Pt2NbGe2 (I4/mmm)

Pt2NbGe2 was derived from Co2ZrGe2 (I4/mmm) by replacing Zr by Nb, then replacing Co by Pt.

How was it computed?
r2SCAN: meta-GGA DFT (our DFT code), gave the structure
HSE06: hybrid DFT (our DFT code), relaxed for itself
PBEsol: plane-wave DFT (our DFT code), relaxed for itself
PET-OMat-S: machine-learned potential, relaxed for itself

Computing times, on virtual CPUs of a shared AMD EPYC server
Method | k-points | One run
r2SCAN (our DFT code) | 10×10×10 | 45 s on 1 CPU
r2SCAN (VASP) | 10×10×10 | not given
PBEsol (our DFT code) | 10×10×10 | 28 s on 1 CPU
r2SCAN (our DFT code, second run) | 10×10×10 | 1.7 min on 1 CPU
HSE06 (our DFT code) | 8×8×8 | 87 s on 6 CPUs
PET-OMat-S | n/a | under 1 s on 1 CPU
One run is the wall time to compute the 5-atom cell from scratch, at fixed geometry with those k-points, plus any analysis of its bands, orbitals and charges, which differs between methods.

A machine-learned potential finds that this structure, once disturbed, distorts and gains at least 227 meV per atom. HSE06 tends to make a metal's bands too wide and its moments too large, so a GGA is often nearer to measurement. The density of states is a broadened average over interpolated bands, and can be 20% or more from the value at the Fermi level itself.

Where are the atoms?
The crystal is tetragonal (I4/mmm). Its primitive cell in POSCAR format:
Pt2NbGe2
1.0
-3.9078 0 0
0 3.9078 0
1.9539 -1.9539 -5.4384
Pt Ge Nb
2 2 1
Direct
0.75 0.25 0.5
0.25 0.75 0.5
0.6087 0.6087 0.2173
0.3913 0.3913 0.7827
0 0 0

What is known of its stability?
At 0 K, PBEsol finds it unstable, with imaginary vibration at the zone centre (down to 52i cm⁻¹).

What does the calculation predict?
Method | Formation energy (eV/atom) | Volume per atom (Å³) | Density of states at E_F (states/eV per atom) | Highest phonon at Γ (cm⁻¹)
r2SCAN | −0.107 | 16.61 | 0.90 | n/a
HSE06 | −0.203 | 16.48 | 0.69 | 344
PBEsol | −0.132 | 16.36 | 0.96 | 340
PET-OMat-S | −0.097 | 16.98 | n/a | 307

It has no band gap in r2SCAN, and the states at the Fermi level are mainly Nb d and Pt d. It has none in HSE06 either. VdW-DF2 in the program VASP disagrees on the formation energy, giving 0.134 eV/atom.